HfZr2PtS8 (P2/m)

This crystal was built from HfZr2PtSe8 (P2/m; itself made from HfSe2 by substitution) by replacing Se by S.

Structure relaxed by r2SCAN+D3(BJ) in the program VASP. Also run on that structure: the hybrid HSE06+D3(BJ) (VASP). Relaxed separately: rev-vdW-DF2 (VASP).

Computing times, on virtual CPUs of a shared Intel Xeon server
Method | k-points | One run
r2SCAN+D3(BJ) (VASP) | 4×7×2 | 3.6 min on 2 CPUs
rev-vdW-DF2 (VASP) | 4×7×2 | 2.9 min on 6 CPUs
SCAN (VASP) | 4×7×2 | 5.4 min on 2 CPUs
SCAN+rVV10 (VASP) | 4×7×2 | 3.5 min on 6 CPUs
Hartree-Fock (VASP) | 2×4×1 | 10 min on 4 CPUs
HSE06+D3(BJ) (VASP) | 2×4×1 | 3.9 min on 6 CPUs
One run is the wall time to compute the 12-atom cell from scratch, at fixed geometry with those k-points, plus any analysis of its bands, orbitals and charges, which differs between methods.

Spin-orbit coupling is left out of the properties listed below, though the crystal holds Pt. The formation energy's elemental references include the S8 molecule.

Property | r2SCAN+D3(BJ) | HSE06+D3(BJ) | rev-vdW-DF2
Band gap (eV) | 1.24 | 1.79 | 0.93
Formation energy (eV/atom) | −1.489 | n/a | −1.370
Volume per atom (Å³) | 21.38 | n/a | 21.09
Harmonic-mean electron mass (m_e) | 0.810 | n/a | n/a
Harmonic-mean hole mass (m_e) | 0.86 | n/a | 0.91

In r2SCAN+D3(BJ) the gap is indirect; the valence edge is mainly S p; the conduction edge is mainly Pt d, S p and Zr d. Hartree-Fock typically makes a semiconductor's gap 5.9 eV too wide. Hartree-Fock in the program VASP disagrees on the band gap, giving 7.53 eV. The tight-binding model GFN1-xTB has no result, as it relaxes the crystal to another structure.

Monoclinic, P2/m (No. 10), with a = 5.820 Å, b = 3.631 Å, c = 12.142 Å, β = 91.0°
S 2n (0.274, 1/2, 0.3497), 2m (0.234, 0, 0.5719), 2n (0.767, 1/2, 0.1745), 2m (0.253, 0, 0.0826)
Zr 2m (0.023, 0, 0.2616)
Hf 1b (0, 1/2, 0)
Pt 1f (0, 1/2, 1/2)